Computed properties of NbTiMo2Si8 (Pm)

This crystal was modelled from HfTiMo2Si8 (Pm; itself made from TiSi2 by substitution) by replacing Hf by Nb.

How was it computed?
Our DFT code relaxed the cell in r2SCAN, with our DFT code's soft PAW datasets, plane waves to 500 eV, Gaussian smearing of 0.1 eV. That geometry also served for optB88-vdW (VASP). A copy was also relaxed with PBEsol (our DFT code) and the machine-learned potential PET-OMAD-S.

Computing times, on virtual CPUs of a shared Intel Xeon (Granite Rapids) server
Method | k-points | One run
r2SCAN (our DFT code) | 5×9×5 | 2.7 min on 2 CPUs
r2SCAN (VASP) | 5×9×5 | not given
PBEsol (our DFT code) | 5×9×5 | 2.4 min on 1 CPU
optB88-vdW (VASP) | 5×9×5 | not given
r2SCAN+rVV10 (VASP) | 5×9×5 | not given
PET-OMAD-S | n/a | under 1 s on 1 CPU
One run is the wall time to compute the 12-atom cell from scratch, at fixed geometry with those k-points, plus any analysis of its bands, orbitals and charges, which differs between methods.

A machine-learned potential finds that this structure, once disturbed, distorts and gains at least 5 meV per atom. The density of states is a broadened average over interpolated bands, and can be 20% or more from the value at the Fermi level itself.

Where are the atoms?
The crystal is monoclinic (Pm). Its primitive cell in extended XYZ format, in Å:
12
Lattice="-6.7921 0 -0.0383 0 -3.8022 0 1.6358 0 6.5508" pbc="T T T"
Si -4.781 0 4.625
Si 0.517 -1.901 5.187
Si -2.052 0 5.762
Si -2.35 -1.901 4.071
Si -5.569 0 1.448
Si -0.36 -1.901 1.729
Si -2.918 0 2.45
Si -3.096 -1.901 0.775
Ti -3.837 -1.901 6.19
Mo -1.375 0 0.36
Mo -4.606 -1.901 2.877
Nb -0.512 0 3.6

What does the calculation predict?
Property | Method and value
Formation energy (eV/atom) | r2SCAN gives −0.262, PBEsol gives −0.398, PET-OMAD-S gives −0.448
Volume per atom (Å³) | r2SCAN gives 14.08, PBEsol gives 13.88, PET-OMAD-S gives 13.88
Bulk modulus (GPa) | PET-OMAD-S gives 162
Density of states within 0.4 eV of E_F (states/eV per atom) | r2SCAN gives 0.46, PBEsol gives 0.48, optB88-vdW gives 0.53

It has no band gap in r2SCAN.

What is known of its stability?
At 0 K, PET-OMAD-S finds it unstable, with imaginary vibration in a supercell of 24 atoms (down to 118i cm⁻¹).